Relaxed structures: CaSn2Te3

Biaxial strain was applied to CaSn2Te3 in the (0001) plane. Positive strain is tensile. Indices refer to the conventional cell of the ordered crystal (P-3m1). On the cubic axes of the simpler crystal in which Ca and Sn aren't told apart, (0001) is of the type {111}. The atoms and the rest of the lattice relaxed, so that the only stress is the imposed one.

CaSn2Te3 (P-3m1), relaxed in PBEsol (GPAW):
{"group": "P-3m1", "cell": {"a": 4.453, "c": 10.99}, "sites": [["Ca", "1a", 0, 0, 0], ["Sn", "2d", "1/3", "2/3", 0.3355], ["Te", "1b", 0, 0, 0.5], ["Te", "2d", "1/3", "2/3", 0.8324]]}

CaSn2Te3 (P-3m1), relaxed in LDA (VASP):
{"group": "P-3m1", "cell": {"a": 4.419, "c": 10.915}, "sites": [["Ca", "1a", 0, 0, 0], ["Sn", "2d", "1/3", "2/3", 0.3345], ["Te", "1b", 0, 0, 0.5], ["Te", "2d", "1/3", "2/3", 0.8345]]}

CaSn2Te3 (P-3m1), relaxed in BEEF-vdW (VASP):
{"group": "P-3m1", "cell": {"a": 4.589, "c": 11.291}, "sites": [["Ca", "1a", 0, 0, 0], ["Sn", "2d", "1/3", "2/3", 0.3343], ["Te", "1b", 0, 0, 0.5], ["Te", "2d", "1/3", "2/3", 0.8354]]}

CaSn2Te3 (P-3m1), -2% biaxial strain in the (0001) plane, relaxed in HSE06 (VASP):
{"group": "P-3m1", "cell": {"a": 4.422, "c": 11.316}, "sites": [["Ca", "1a", 0, 0, 0], ["Sn", "2d", "1/3", "2/3", 0.335], ["Te", "1b", 0, 0, 0.5], ["Te", "2d", "1/3", "2/3", 0.8327]]}

CaSn2Te3 (P-3m1), -2% biaxial strain in the (0001) plane, relaxed in PBEsol (GPAW):
{"group": "P-3m1", "cell": {"a": 4.363, "c": 11.214}, "sites": [["Ca", "1a", 0, 0, 0], ["Sn", "2d", "1/3", "2/3", 0.3351], ["Te", "1b", 0, 0, 0.5], ["Te", "2d", "1/3", "2/3", 0.8323]]}

CaSn2Te3 (P-3m1), -2% biaxial strain in the (0001) plane, relaxed in r2SCAN (VASP):
{"group": "P-3m1", "cell": {"a": 4.431, "c": 11.346}, "sites": [["Ca", "1a", 0, 0, 0], ["Sn", "2d", "1/3", "2/3", 0.335], ["Te", "1b", 0, 0, 0.5], ["Te", "2d", "1/3", "2/3", 0.8331]]}

CaSn2Te3 (P-3m1), -2% biaxial strain in the (0001) plane, relaxed in LDA (VASP):
{"group": "P-3m1", "cell": {"a": 4.331, "c": 11.141}, "sites": [["Ca", "1a", 0, 0, 0], ["Sn", "2d", "1/3", "2/3", 0.3341], ["Te", "1b", 0, 0, 0.5], ["Te", "2d", "1/3", "2/3", 0.8343]]}

CaSn2Te3 (P-3m1), -2% biaxial strain in the (0001) plane, relaxed in BEEF-vdW (VASP):
{"group": "P-3m1", "cell": {"a": 4.498, "c": 11.497}, "sites": [["Ca", "1a", 0, 0, 0], ["Sn", "2d", "1/3", "2/3", 0.334], ["Te", "1b", 0, 0, 0.5], ["Te", "2d", "1/3", "2/3", 0.8352]]}

CaSn2Te3 (P-3m1), -1% biaxial strain in the (0001) plane, relaxed in HSE06 (VASP):
{"group": "P-3m1", "cell": {"a": 4.467, "c": 11.211}, "sites": [["Ca", "1a", 0, 0, 0], ["Sn", "2d", "1/3", "2/3", 0.3352], ["Te", "1b", 0, 0, 0.5], ["Te", "2d", "1/3", "2/3", 0.8327]]}

CaSn2Te3 (P-3m1), -1% biaxial strain in the (0001) plane, relaxed in PBEsol (GPAW):
{"group": "P-3m1", "cell": {"a": 4.408, "c": 11.102}, "sites": [["Ca", "1a", 0, 0, 0], ["Sn", "2d", "1/3", "2/3", 0.3353], ["Te", "1b", 0, 0, 0.5], ["Te", "2d", "1/3", "2/3", 0.8323]]}

CaSn2Te3 (P-3m1), -1% biaxial strain in the (0001) plane, relaxed in r2SCAN (VASP):
{"group": "P-3m1", "cell": {"a": 4.476, "c": 11.242}, "sites": [["Ca", "1a", 0, 0, 0], ["Sn", "2d", "1/3", "2/3", 0.3351], ["Te", "1b", 0, 0, 0.5], ["Te", "2d", "1/3", "2/3", 0.8331]]}

CaSn2Te3 (P-3m1), -1% biaxial strain in the (0001) plane, relaxed in LDA (VASP):
{"group": "P-3m1", "cell": {"a": 4.375, "c": 11.028}, "sites": [["Ca", "1a", 0, 0, 0], ["Sn", "2d", "1/3", "2/3", 0.3343], ["Te", "1b", 0, 0, 0.5], ["Te", "2d", "1/3", "2/3", 0.8344]]}

CaSn2Te3 (P-3m1), -1% biaxial strain in the (0001) plane, relaxed in BEEF-vdW (VASP):
{"group": "P-3m1", "cell": {"a": 4.544, "c": 11.395}, "sites": [["Ca", "1a", 0, 0, 0], ["Sn", "2d", "1/3", "2/3", 0.3341], ["Te", "1b", 0, 0, 0.5], ["Te", "2d", "1/3", "2/3", 0.8353]]}

CaSn2Te3 (P-3m1), +1% biaxial strain in the (0001) plane, relaxed in HSE06 (VASP):
{"group": "P-3m1", "cell": {"a": 4.557, "c": 11.0}, "sites": [["Ca", "1a", 0, 0, 0], ["Sn", "2d", "1/3", "2/3", 0.3356], ["Te", "1b", 0, 0, 0.5], ["Te", "2d", "1/3", "2/3", 0.8328]]}

CaSn2Te3 (P-3m1), +1% biaxial strain in the (0001) plane, relaxed in PBEsol (GPAW):
{"group": "P-3m1", "cell": {"a": 4.497, "c": 10.877}, "sites": [["Ca", "1a", 0, 0, 0], ["Sn", "2d", "1/3", "2/3", 0.3357], ["Te", "1b", 0, 0, 0.5], ["Te", "2d", "1/3", "2/3", 0.8325]]}

CaSn2Te3 (P-3m1), +1% biaxial strain in the (0001) plane, relaxed in r2SCAN (VASP):
{"group": "P-3m1", "cell": {"a": 4.566, "c": 11.033}, "sites": [["Ca", "1a", 0, 0, 0], ["Sn", "2d", "1/3", "2/3", 0.3355], ["Te", "1b", 0, 0, 0.5], ["Te", "2d", "1/3", "2/3", 0.8333]]}

CaSn2Te3 (P-3m1), +1% biaxial strain in the (0001) plane, relaxed in LDA (VASP):
{"group": "P-3m1", "cell": {"a": 4.463, "c": 10.8}, "sites": [["Ca", "1a", 0, 0, 0], ["Sn", "2d", "1/3", "2/3", 0.3347], ["Te", "1b", 0, 0, 0.5], ["Te", "2d", "1/3", "2/3", 0.8346]]}

CaSn2Te3 (P-3m1), +1% biaxial strain in the (0001) plane, relaxed in BEEF-vdW (VASP):
{"group": "P-3m1", "cell": {"a": 4.635, "c": 11.187}, "sites": [["Ca", "1a", 0, 0, 0], ["Sn", "2d", "1/3", "2/3", 0.3344], ["Te", "1b", 0, 0, 0.5], ["Te", "2d", "1/3", "2/3", 0.8355]]}

CaSn2Te3 (P-3m1), +2% biaxial strain in the (0001) plane, relaxed in HSE06 (VASP):
{"group": "P-3m1", "cell": {"a": 4.603, "c": 10.895}, "sites": [["Ca", "1a", 0, 0, 0], ["Sn", "2d", "1/3", "2/3", 0.3357], ["Te", "1b", 0, 0, 0.5], ["Te", "2d", "1/3", "2/3", 0.8329]]}

CaSn2Te3 (P-3m1), +2% biaxial strain in the (0001) plane, relaxed in PBEsol (GPAW):
{"group": "P-3m1", "cell": {"a": 4.542, "c": 10.763}, "sites": [["Ca", "1a", 0, 0, 0], ["Sn", "2d", "1/3", "2/3", 0.3358], ["Te", "1b", 0, 0, 0.5], ["Te", "2d", "1/3", "2/3", 0.8327]]}

CaSn2Te3 (P-3m1), +2% biaxial strain in the (0001) plane, relaxed in r2SCAN (VASP):
{"group": "P-3m1", "cell": {"a": 4.612, "c": 10.928}, "sites": [["Ca", "1a", 0, 0, 0], ["Sn", "2d", "1/3", "2/3", 0.3357], ["Te", "1b", 0, 0, 0.5], ["Te", "2d", "1/3", "2/3", 0.8334]]}

CaSn2Te3 (P-3m1), +2% biaxial strain in the (0001) plane, relaxed in LDA (VASP):
{"group": "P-3m1", "cell": {"a": 4.507, "c": 10.685}, "sites": [["Ca", "1a", 0, 0, 0], ["Sn", "2d", "1/3", "2/3", 0.3348], ["Te", "1b", 0, 0, 0.5], ["Te", "2d", "1/3", "2/3", 0.8348]]}

CaSn2Te3 (P-3m1), +2% biaxial strain in the (0001) plane, relaxed in BEEF-vdW (VASP):
{"group": "P-3m1", "cell": {"a": 4.681, "c": 11.083}, "sites": [["Ca", "1a", 0, 0, 0], ["Sn", "2d", "1/3", "2/3", 0.3346], ["Te", "1b", 0, 0, 0.5], ["Te", "2d", "1/3", "2/3", 0.8356]]}

CaSn2Te3 (P-3m1), +2% biaxial strain in the (0001) plane, other dimensions held, relaxed in HSE06 (VASP):
{"group": "P-3m1", "cell": {"a": 4.603, "c": 11.105}, "sites": [["Ca", "1a", 0, 0, 0], ["Sn", "2d", "1/3", "2/3", 0.3356], ["Te", "1b", 0, 0, 0.5], ["Te", "2d", "1/3", "2/3", 0.8326]]}

CaSn2Te3 (P-3m1), +2% biaxial strain in the (0001) plane, other dimensions held, relaxed in PBEsol (GPAW):
{"group": "P-3m1", "cell": {"a": 4.542, "c": 10.99}, "sites": [["Ca", "1a", 0, 0, 0], ["Sn", "2d", "1/3", "2/3", 0.3358], ["Te", "1b", 0, 0, 0.5], ["Te", "2d", "1/3", "2/3", 0.8322]]}

CaSn2Te3 (P-3m1), +2% biaxial strain in the (0001) plane, other dimensions held, relaxed in r2SCAN (VASP):
{"group": "P-3m1", "cell": {"a": 4.612, "c": 11.137}, "sites": [["Ca", "1a", 0, 0, 0], ["Sn", "2d", "1/3", "2/3", 0.3356], ["Te", "1b", 0, 0, 0.5], ["Te", "2d", "1/3", "2/3", 0.8331]]}

CaSn2Te3 (P-3m1), +2% biaxial strain in the (0001) plane, other dimensions held, relaxed in LDA (VASP):
{"group": "P-3m1", "cell": {"a": 4.507, "c": 10.915}, "sites": [["Ca", "1a", 0, 0, 0], ["Sn", "2d", "1/3", "2/3", 0.3348], ["Te", "1b", 0, 0, 0.5], ["Te", "2d", "1/3", "2/3", 0.8342]]}

CaSn2Te3 (P-3m1), +2% biaxial strain in the (0001) plane, other dimensions held, relaxed in BEEF-vdW (VASP):
{"group": "P-3m1", "cell": {"a": 4.681, "c": 11.29}, "sites": [["Ca", "1a", 0, 0, 0], ["Sn", "2d", "1/3", "2/3", 0.3344], ["Te", "1b", 0, 0, 0.5], ["Te", "2d", "1/3", "2/3", 0.8355]]}
